Relaxed structures: Pt5Cu6

One point defect at a time was put into Pt5Cu6: Pt vacancy (site 2 of 5); Cu-on-Pt antisite (site 4 of 5); B interstitial. The perfect cell has 33 atoms. Its lattice was held, and the atoms relaxed.

Pt5Cu6 (P1), relaxed in r2SCAN:
33
Lattice="-2.2244 -3.87 -5.4207 5.3753 -5.9306 -0.0022 -6.1217 -2.0394 5.4624" pbc="T T T"
Cu 1.619 -8.161 -3.881
Pt -2.275 -5.68 -3.385
Pt -0.653 -9.015 -2.861
Pt -1.454 -3.092 -2.873
Cu 0.061 -6.566 -2.413
Cu -3.765 -4.026 -1.917
Cu 0.809 -4.034 -1.932
Cu -2.235 -7.474 -1.433
Cu 2.339 -7.481 -1.448
Pt -1.456 -4.953 -0.928
Pt 3.118 -4.96 -0.943
Pt -6.03 -4.946 -0.913
Cu -0.734 -2.441 -0.458
Cu -4.507 -8.358 -0.431
Cu 0.067 -8.365 -0.446
Pt -3.775 -5.925 0.031
Pt 0.799 -5.932 0.017
Pt -0.002 -0.008 0.004
Pt -2.209 -9.233 0.547
Pt -3.01 -3.309 0.535
Pt 1.564 -3.316 0.52
Cu 3.091 -6.784 1.045
Cu -6.056 -6.77 1.074
Cu -1.483 -6.777 1.059
Cu -5.305 -4.277 1.569
Cu -0.731 -4.284 1.555
Pt 0.751 -7.733 2.048
Pt -3.823 -7.726 2.063
Pt -3.002 -5.138 2.574
Cu -1.487 -8.612 3.035
Cu -2.288 -2.689 3.022
Cu -0.739 -6.08 3.516
Cu -4.584 -3.597 4.002

Pt5Cu6 (P1), relaxed in PBEsol:
33
Lattice="-2.2136 -3.8497 -5.3905 5.3505 -5.8981 -0.0037 -6.0943 -2.0276 5.4321" pbc="T T T"
Pt -2.213 -3.853 -5.385
Cu 1.609 -8.116 -3.861
Pt -2.259 -5.647 -3.367
Pt -1.453 -3.079 -2.86
Pt -0.655 -8.97 -2.849
Cu 0.063 -6.53 -2.401
Cu -3.75 -4.005 -1.909
Cu 0.803 -4.012 -1.924
Cu -2.223 -7.433 -1.425
Cu 2.329 -7.44 -1.44
Pt -6.001 -4.92 -0.907
Pt -1.449 -4.927 -0.922
Pt 3.104 -4.934 -0.937
Cu -0.733 -2.427 -0.456
Cu -4.488 -8.312 -0.429
Cu 0.065 -8.319 -0.444
Pt -3.754 -5.888 0.032
Pt 0.799 -5.895 0.017
Pt -2.201 -9.185 0.543
Pt -2.998 -3.294 0.532
Pt 1.554 -3.301 0.517
Cu 3.079 -6.747 1.039
Cu -6.026 -6.733 1.07
Cu -1.474 -6.74 1.054
Cu -0.73 -4.26 1.545
Cu -5.283 -4.253 1.56
Pt 0.752 -7.688 2.035
Pt -3.801 -7.681 2.05
Pt -2.995 -5.113 2.557
Cu -1.478 -8.564 3.016
Cu -2.276 -2.673 3.004
Cu -0.738 -6.047 3.493
Cu -4.562 -3.576 3.981

A neutral Pt vacancy (site 2 of 5) in Pt5Cu6 (P1), 33-atom cell, relaxed in r2SCAN:
32
Lattice="-2.2244 -3.87 -5.4207 5.3753 -5.9306 -0.0022 -6.1217 -2.0394 5.4624" pbc="T T T"
Cu 1.628 -8.101 -3.886
Pt -2.264 -5.674 -3.396
Pt -0.627 -9.009 -2.864
Pt -1.474 -3.067 -2.882
Cu 0.102 -6.544 -2.438
Cu 0.812 -4.049 -1.959
Cu -3.758 -4.039 -1.904
Cu 2.339 -7.473 -1.466
Cu -2.239 -7.471 -1.423
Pt 3.1 -4.985 -1.021
Pt -1.462 -4.961 -0.931
Pt -6.016 -4.949 -0.89
Cu -0.74 -2.439 -0.462
Cu -4.501 -8.378 -0.418
Cu 0.062 -8.363 -0.439
Pt 0.823 -5.927 -0.017
Pt -3.779 -6.005 0.111
Pt 1.592 -3.309 0.512
Pt -2.257 -9.171 0.585
Pt -3.018 -3.337 0.556
Cu 3.091 -6.791 1.036
Cu -6.039 -6.781 1.093
Cu -1.487 -6.775 1.08
Cu -5.314 -4.285 1.577
Cu -0.719 -4.29 1.554
Pt 0.75 -7.722 2.049
Pt -3.021 -5.187 2.563
Cu -1.521 -8.586 3.008
Cu -2.286 -2.704 3.051
Cu -0.739 -6.072 3.519
Cu -4.585 -3.594 4.002
Pt -0.768 -7.951 5.453

A neutral Pt vacancy (site 2 of 5) in Pt5Cu6 (P1), 33-atom cell, relaxed in PBEsol:
32
Lattice="-2.2136 -3.8497 -5.3905 5.3505 -5.8981 -0.0037 -6.0943 -2.0276 5.4321" pbc="T T T"
Cu 1.617 -8.059 -3.869
Pt -2.248 -5.643 -3.378
Pt -0.631 -8.963 -2.852
Pt -1.469 -3.058 -2.87
Cu 0.107 -6.508 -2.427
Cu 0.808 -4.029 -1.952
Cu -3.742 -4.017 -1.898
Cu 2.33 -7.432 -1.461
Cu -2.225 -7.431 -1.415
Pt 3.085 -4.959 -1.012
Pt -5.988 -4.92 -0.882
Pt -1.454 -4.937 -0.925
Cu -0.739 -2.426 -0.462
Cu -4.485 -8.331 -0.412
Cu 0.06 -8.314 -0.439
Pt 0.819 -5.891 -0.011
Pt -3.756 -5.963 0.108
Pt 1.577 -3.297 0.506
Pt -2.246 -9.126 0.581
Pt -3.007 -3.32 0.55
Cu 3.079 -6.752 1.031
Cu -6.007 -6.748 1.084
Cu -1.479 -6.738 1.077
Cu -0.721 -4.265 1.545
Cu -5.29 -4.26 1.569
Pt 0.752 -7.677 2.039
Pt -3.011 -5.159 2.548
Cu -1.513 -8.54 2.991
Cu -2.274 -2.686 3.032
Cu -0.739 -6.037 3.498
Cu -4.564 -3.574 3.981
Pt -0.761 -7.903 5.423

A neutral Cu-on-Pt antisite (site 4 of 5) in Pt5Cu6 (P1), 33-atom cell, relaxed in r2SCAN:
33
Lattice="-2.2244 -3.87 -5.4207 5.3753 -5.9306 -0.0022 -6.1217 -2.0394 5.4624" pbc="T T T"
Pt -2.22 -3.871 -5.388
Cu 1.634 -8.173 -3.867
Pt -2.273 -5.657 -3.388
Pt -0.653 -9.016 -2.861
Cu -1.471 -3.119 -2.905
Cu 0.053 -6.558 -2.417
Cu -3.755 -4.011 -1.928
Cu 0.796 -4.012 -1.947
Cu 2.348 -7.494 -1.466
Cu -2.23 -7.469 -1.423
Pt -1.451 -4.897 -0.975
Pt 3.122 -4.969 -0.94
Pt -6.033 -4.947 -0.901
Cu -0.737 -2.437 -0.5
Cu -4.495 -8.361 -0.424
Cu 0.064 -8.366 -0.442
Pt -3.762 -5.914 0.031
Pt 0.786 -5.924 0.012
Pt -3.007 -3.302 0.525
Pt 1.56 -3.311 0.514
Pt -2.196 -9.264 0.597
Cu 3.088 -6.785 1.042
Cu -6.057 -6.762 1.089
Cu -1.484 -6.777 1.056
Cu -0.732 -4.276 1.547
Cu -5.32 -4.298 1.596
Pt -3.82 -7.735 2.067
Pt 0.738 -7.738 2.053
Pt -2.999 -5.14 2.577
Cu -1.498 -8.667 3.049
Cu -2.287 -2.686 3.022
Cu -0.736 -6.079 3.528
Cu -4.587 -3.595 4.005

A neutral Cu-on-Pt antisite (site 4 of 5) in Pt5Cu6 (P1), 33-atom cell, relaxed in PBEsol:
33
Lattice="-2.2136 -3.8497 -5.3905 5.3505 -5.8981 -0.0037 -6.0943 -2.0276 5.4321" pbc="T T T"
Pt -2.206 -3.847 -5.358
Cu 1.626 -8.129 -3.848
Pt -2.257 -5.626 -3.37
Pt -0.654 -8.971 -2.851
Cu -1.466 -3.103 -2.888
Cu 0.056 -6.523 -2.405
Cu -3.738 -3.991 -1.92
Cu 0.789 -3.993 -1.937
Cu 2.339 -7.453 -1.458
Cu -2.218 -7.43 -1.415
Pt -1.446 -4.877 -0.965
Pt -6.004 -4.92 -0.896
Pt 3.108 -4.943 -0.934
Cu -0.735 -2.425 -0.494
Cu -4.477 -8.314 -0.423
Cu 0.063 -8.319 -0.443
Pt -3.744 -5.878 0.032
Pt 0.787 -5.888 0.012
Pt -2.996 -3.288 0.523
Pt 1.553 -3.296 0.511
Pt -2.189 -9.213 0.589
Cu 3.077 -6.748 1.036
Cu -6.029 -6.724 1.084
Cu -1.475 -6.739 1.052
Cu -0.731 -4.253 1.538
Cu -5.299 -4.272 1.585
Pt 0.74 -7.693 2.039
Pt -3.799 -7.689 2.054
Pt -2.993 -5.115 2.559
Cu -1.489 -8.614 3.029
Cu -2.276 -2.67 3.004
Cu -0.736 -6.046 3.504
Cu -4.563 -3.573 3.985

A neutral B interstitial in Pt5Cu6 (P1), 33-atom cell, relaxed in r2SCAN:
34
Lattice="-2.2244 -3.87 -5.4207 5.3753 -5.9306 -0.0022 -6.1217 -2.0394 5.4624" pbc="T T T"
Cu 1.618 -8.131 -3.897
Pt -2.362 -5.559 -3.418
B -1.456 -7.292 -3.214
Pt -1.468 -3.034 -2.882
Pt -0.646 -9.04 -2.832
Cu 0.168 -6.479 -2.372
Cu 0.768 -4.001 -1.972
Cu -3.77 -3.968 -1.892
Cu 2.332 -7.441 -1.454
Cu -2.288 -7.414 -1.35
Pt 3.096 -4.947 -0.963
Pt -6.047 -4.915 -0.888
Pt -1.47 -4.884 -0.927
Cu -4.488 -8.296 -0.451
Cu -0.779 -2.374 -0.491
Cu 0.051 -8.329 -0.422
Pt -2.994 -11.791 0.032
Pt 0.775 -5.893 0.02
Pt -3.779 -5.848 0.047
Pt 1.595 -3.233 0.382
Pt -2.221 -9.198 0.544
Pt -3.048 -3.249 0.54
Cu 3.034 -6.733 1.012
Cu -6.058 -6.703 1.062
Cu -1.507 -6.741 1.065
Cu -0.887 -4.314 1.522
Cu -5.331 -4.232 1.57
Pt -3.821 -7.681 2.029
Pt 0.705 -7.694 2.049
Pt -3.071 -5.088 2.606
Cu -1.517 -8.561 3.025
Cu -2.348 -2.626 3.037
Cu -0.779 -6.05 3.521
Cu -4.634 -3.517 3.973

A neutral B interstitial in Pt5Cu6 (P1), 33-atom cell, relaxed in PBEsol:
34
Lattice="-2.2136 -3.8497 -5.3905 5.3505 -5.8981 -0.0037 -6.0943 -2.0276 5.4321" pbc="T T T"
Cu 1.608 -8.084 -3.879
Pt -2.353 -5.52 -3.401
B -1.454 -7.251 -3.176
Pt -1.466 -3.018 -2.868
Pt -0.64 -9.001 -2.823
Cu 0.17 -6.443 -2.364
Cu 0.764 -3.978 -1.961
Cu -3.754 -3.946 -1.883
Cu 2.322 -7.399 -1.447
Cu -2.281 -7.377 -1.338
Pt 3.082 -4.917 -0.958
Pt -6.019 -4.891 -0.885
Pt -1.465 -4.865 -0.927
Cu -0.774 -2.364 -0.487
Cu -4.474 -8.252 -0.447
Cu 0.048 -8.28 -0.426
Pt -2.977 -11.72 0.028
Pt 0.774 -5.854 0.021
Pt -3.763 -5.813 0.048
Pt 1.583 -3.22 0.388
Pt -2.211 -9.151 0.542
Pt -3.034 -3.236 0.534
Cu 3.022 -6.697 1.002
Cu -6.032 -6.669 1.06
Cu -1.497 -6.703 1.06
Cu -0.878 -4.285 1.51
Cu -5.309 -4.21 1.56
Pt 0.706 -7.654 2.034
Pt -3.797 -7.635 2.018
Pt -3.058 -5.063 2.584
Cu -1.508 -8.512 3.008
Cu -2.333 -2.614 3.018
Cu -0.775 -6.011 3.495
Cu -4.61 -3.502 3.954
